Trigonal Zr4GeO10 from first principles

Zr4GeO10 was modelled from Zr4TiO10 (R-3m; itself made from ZrO2 by substitution) by replacing Ti by Ge.

The DFT code relaxed the cell in PBEsol, with the DFT code's soft PAW datasets, plane waves to 420 eV, Gaussian smearing of 0.02 eV. That geometry also served for r2SCAN. A copy was also relaxed with the machine-learned potential SevenNet-l3i5.

Computing times, on virtual CPUs of a shared Intel Xeon (Granite Rapids) server
Method | k-points | One run
PBEsol | 8×8×8 | 2.5 min on 1 CPU
r2SCAN | 8×8×8 | 1.8 min on 1 CPU
SevenNet-l3i5 | n/a | 1.7 s on 1 CPU
One run is the wall time to compute the 15-atom cell from scratch, at fixed geometry with those k-points, plus any analysis of its bands, orbitals and charges, which differs between methods.

A machine-learned potential finds that this structure, once disturbed, distorts and gains at least 98 meV per atom. In PBEsol, the conduction edge lies off the points of symmetry and was only roughly located, which at times puts the electron mass 10% or more off.

Property | PBEsol | SevenNet-l3i5 | r2SCAN
Band gap (eV) | 2.30 | n/a | 2.80
Formation energy (eV/atom) | −2.981 | −2.810 | n/a
Volume per atom (Å³) | 10.50 | 11.00 | n/a
Bulk modulus (GPa) | n/a | 228 | n/a
Harmonic-mean electron mass (m_e) | 3.297 | n/a | 3.861

In PBEsol the gap is indirect; the valence edge is mainly O p; the conduction edge is mainly Zr d, Ge s and O p. The force field rigid-ion Morse disagrees on the bulk modulus, giving 295 GPa.

At 0 K, SevenNet-l3i5 finds it unstable, with imaginary vibration at the zone centre (down to 183i cm⁻¹).

The crystal is trigonal (R-3m). Its primitive cell in extended XYZ format, in Å:
15
Lattice="1.7775 3.0787 0 -1.7775 3.0787 0 0 -2.0524 14.3856" pbc="T T T"
O 0 0 10.895
O 0 2.052 9.406
O 0 4.105 7.919
O 0 0 6.467
O 0 2.052 4.979
O 0 4.105 3.491
O 0 0 1.971
O 0 2.052 0.593
O 0 2.052 13.793
O 0 4.105 12.415
Ge 0 0 0
Zr 0 2.052 11.642
Zr 0 0 8.664
Zr 0 4.105 5.722
Zr 0 2.052 2.744